Relaxed structures: Cu2SiTe3

Films of Cu2SiTe3 with (100) faces were cut to different thicknesses. Each has the bulk's composition, and bare surfaces. Indices refer to the conventional cell of the ordered crystal (Imm2). The in-plane lattice was held at the bulk's, and all atoms relaxed.

The (100) surface of Cu2SiTe3 (Imm2), 4.2 Å film, relaxed in r2SCAN:
12
Lattice="12.5001 0 0 0 5.9053 0 0 0 15.1067" pbc="T T F"
Te 4.158 1.68 6.201
Te 8.342 1.68 6.201
Te 0 1.575 6.499
Si 6.25 2.64 7.07
Cu 2.145 2.704 7.289
Cu 10.355 2.704 7.289
Cu 4.105 5.656 7.818
Cu 8.395 5.656 7.818
Si 0 5.593 8.037
Te 6.25 4.528 8.607
Te 2.092 4.633 8.906
Te 10.408 4.633 8.906

The (100) surface of Cu2SiTe3 (Imm2), 4.2 Å film, relaxed in PBEsol:
12
Lattice="12.4028 0 0 0 5.8328 0 0 0 15.1067" pbc="T T F"
Te 4.103 1.653 6.19
Te 8.3 1.653 6.19
Te 0 1.569 6.491
Si 6.201 2.595 7.073
Cu 2.121 2.676 7.293
Cu 10.281 2.676 7.293
Cu 4.08 5.593 7.814
Cu 8.323 5.593 7.814
Si 0 5.512 8.033
Te 6.201 4.485 8.615
Te 2.098 4.57 8.916
Te 10.304 4.57 8.916

The (100) surface of Cu2SiTe3 (Imm2), 6.3 Å film, relaxed in r2SCAN:
18
Lattice="12.5001 0 0 0 5.9053 0 0 0 17.2133" pbc="T T F"
Te 4.239 1.599 6.264
Te 8.261 1.599 6.264
Te 0 1.322 6.468
Cu 2.112 2.479 7.263
Cu 10.388 2.479 7.263
Si 6.25 2.504 7.445
Si 0 0.012 8.607
Cu 4 0.482 8.607
Cu 8.5 0.482 8.607
Te 2.161 4.587 8.607
Te 10.339 4.587 8.607
Te 6.25 4.833 8.607
Si 6.25 2.504 9.769
Cu 2.112 2.479 9.951
Cu 10.388 2.479 9.951
Te 0 1.322 10.746
Te 4.239 1.599 10.949
Te 8.261 1.599 10.949

The (100) surface of Cu2SiTe3 (Imm2), 6.3 Å film, relaxed in PBEsol:
18
Lattice="12.4028 0 0 0 5.8328 0 0 0 17.2133" pbc="T T F"
Te 4.22 1.606 6.26
Te 8.183 1.606 6.26
Te 0 1.261 6.466
Cu 2.1 2.355 7.322
Cu 10.303 2.355 7.322
Si 6.201 2.563 7.453
Cu 3.909 0.555 8.607
Cu 8.493 0.555 8.607
Te 2.184 4.496 8.607
Te 10.219 4.496 8.607
Te 6.201 4.915 8.607
Si 0 5.793 8.607
Si 6.201 2.563 9.761
Cu 2.1 2.355 9.891
Cu 10.303 2.355 9.891
Te 0 1.261 10.747
Te 4.22 1.606 10.953
Te 8.183 1.606 10.953

The (100) surface of Cu2SiTe3 (Imm2), 8.4 Å film, relaxed in r2SCAN:
24
Lattice="12.5001 0 0 0 5.9053 0 0 0 19.32" pbc="T T F"
Te 4.218 1.436 6.184
Te 8.282 1.436 6.184
Te 0 1.485 6.345
Cu 2.17 2.593 7.094
Cu 10.33 2.593 7.094
Si 6.25 1.989 7.528
Si 0 0.058 8.371
Cu 4.383 0.41 8.521
Cu 8.117 0.41 8.521
Te 2.172 4.617 8.576
Te 10.328 4.617 8.576
Te 6.25 4.321 8.714
Te 0 1.368 10.606
Te 4.078 1.664 10.744
Te 8.422 1.664 10.744
Cu 1.867 3.363 10.799
Cu 10.633 3.363 10.799
Si 6.25 3.011 10.949
Si 0 4.942 11.792
Cu 4.08 5.546 12.226
Cu 8.42 5.546 12.226
Te 6.25 4.438 12.975
Te 2.032 4.389 13.136
Te 10.468 4.389 13.136

The (100) surface of Cu2SiTe3 (Imm2), 8.4 Å film, relaxed in PBEsol:
24
Lattice="12.4028 0 0 0 5.8328 0 0 0 19.32" pbc="T T F"
Te 4.187 1.405 6.216
Te 8.216 1.405 6.216
Te 0 1.512 6.353
Cu 2.167 2.556 7.134
Cu 10.235 2.556 7.134
Si 6.201 1.913 7.642
Si 0 0.086 8.38
Cu 4.333 0.377 8.541
Cu 8.069 0.377 8.541
Te 2.179 4.574 8.594
Te 10.224 4.574 8.594
Te 6.201 4.31 8.717
Te 0 1.393 10.603
Te 4.022 1.658 10.726
Te 8.381 1.658 10.726
Cu 1.868 3.294 10.779
Cu 10.535 3.294 10.779
Si 6.201 3.003 10.94
Si 0 4.829 11.678
Cu 4.034 5.473 12.186
Cu 8.369 5.473 12.186
Te 6.201 4.429 12.966
Te 2.014 4.322 13.104
Te 10.388 4.322 13.104
